Relaxed structures: SnSiO4

The amount of Cl in SnSiO4 was varied, by putting it in place of one O atom (site 2 of 2) in cells of 24 and 12 atoms. In each cell the atoms and the lattice relaxed.

Cl substituting for O (site 2 of 2) in SnSiO4 (C2221), 6.25% Cl, spin-polarized, relaxed in PBEsol (VASP):
24
Lattice="-0.0215 7.4915 0.1709 -7.3873 0.0218 0.1832 3.518 -3.5826 7.6967" pbc="T T T"
Sn -2.313 3.806 0.474
O -7.136 5.979 0.847
O -3.838 2.715 1.149
O -4.922 0.337 1.695
O -1.58 4.716 2.105
Si -3.891 1.494 2.215
Si -0.081 5.354 2.16
O -2.401 0.829 2.393
O 1.053 4.226 2.498
O -0.007 -0.993 3.161
O -4.388 2.005 3.694
Sn -1.356 0.189 3.89
Sn -5.303 3.639 4.196
O -0.34 1.66 4.641
O -3.853 4.886 4.61
O -2.272 -0.651 5.387
Cl 2.15 -0.336 5.472
Si -3.569 -1.581 5.662
O 1.156 3.465 5.717
Si -0.147 2.512 6.031
O -1.47 3.449 6.299
O -3.521 -2.211 7.155
O 0.05 1.635 7.374
Sn -2.412 3.802 7.963

Cl substituting for O (site 2 of 2) in SnSiO4 (C2221), 12.5% Cl, spin-polarized, relaxed in PBEsol (VASP):
12
Lattice="3.7868 -3.8695 -0.4872 3.6873 3.7688 -0.05 -0.5502 0.4557 8.2377" pbc="T T T"
Sn 1.437 -0.118 0.194
O 3.56 2.605 0.784
O 2.005 0.778 1.888
Si 3.365 1.659 2.098
O 4.69 0.693 2.243
O 3.223 2.507 3.496
Sn 5.856 0.053 3.645
O 3.363 -2.274 4.237
O 4.99 -0.5 5.303
Si 3.642 -1.373 5.562
Cl 2.057 -0.016 5.647
O 3.63 -2.112 6.986
